Crystal record: Cu2GaAlSe4 (Ama2)

Cu2GaAlSe4 was derived from Cu2GaAlSe4 (I-42m) by rearranging the Cu and Ga atoms into a pattern of space group Ama2.

r2SCAN: meta-GGA DFT (VASP), gave the structure
HSE06: hybrid DFT (VASP), at the r2SCAN geometry
PBEsol: plane-wave DFT (VASP), relaxed for itself
PET-OMat-S: machine-learned potential, relaxed for itself

Computing times, on virtual CPUs of a shared Intel Xeon server
Method | k-points | One run
r2SCAN (VASP) | 4×4×3 | not given
r2SCAN (GPAW) | 4×4×3 | 5.2 min on 8 CPUs
PBEsol (VASP) | 4×4×3 | not given
Hartree-Fock (VASP) | 2×2×2 | not given
HSE06 (VASP) | 2×2×2 | not given
PET-OMat-S | n/a | under 1 s on 1 CPU
One run is the wall time to compute the 16-atom cell from scratch, at fixed geometry with those k-points, plus any analysis of its bands, orbitals and charges, which differs between methods.

The crystal is orthorhombic (Ama2). Its primitive cell in POSCAR format:
Cu2GaAlSe4
1.0
2.797 2.797 -5.5623
2.797 2.797 5.5623
5.6098 -5.6098 0
Al Cu Ga Se
2 4 2 8
Direct
0.4788 0.4805 0
0.0195 0.0212 0.5
0.0074 0.4926 0.25
0.0074 0.4926 0.75
0.0128 0.0081 0
0.4919 0.4872 0.5
0.4898 0.0102 0.75
0.4898 0.0102 0.25
0.6333 0.3839 0.2482
0.1161 0.8667 0.7482
0.1208 0.3757 0
0.6302 0.8716 0.5
0.6333 0.3839 0.7518
0.1161 0.8667 0.2518
0.6284 0.8698 0
0.1243 0.3792 0.5

Al has 4 Se at 2.31 to 2.51 Å; Ga has 4 Se at 2.41 to 2.52 Å; Cu has 4 Se at 2.36 to 2.48 Å.

Property | r2SCAN | HSE06 | PBEsol | PET-OMat-S
Band gap (eV) | 0.00 | 0.16 | 0.00 | n/a
Formation energy (eV/atom) | −0.621 | n/a | −0.490 | −0.510
Volume per atom (Å³) | 21.82 | n/a | 21.52 | 22.51
Bulk modulus (GPa) | n/a | n/a | n/a | 59

It has no band gap in r2SCAN.

At 0 K, PET-OMat-S finds no imaginary vibration in a supercell of 64 atoms. In r2SCAN another ordering, of space group C2, lies 47 meV/atom lower.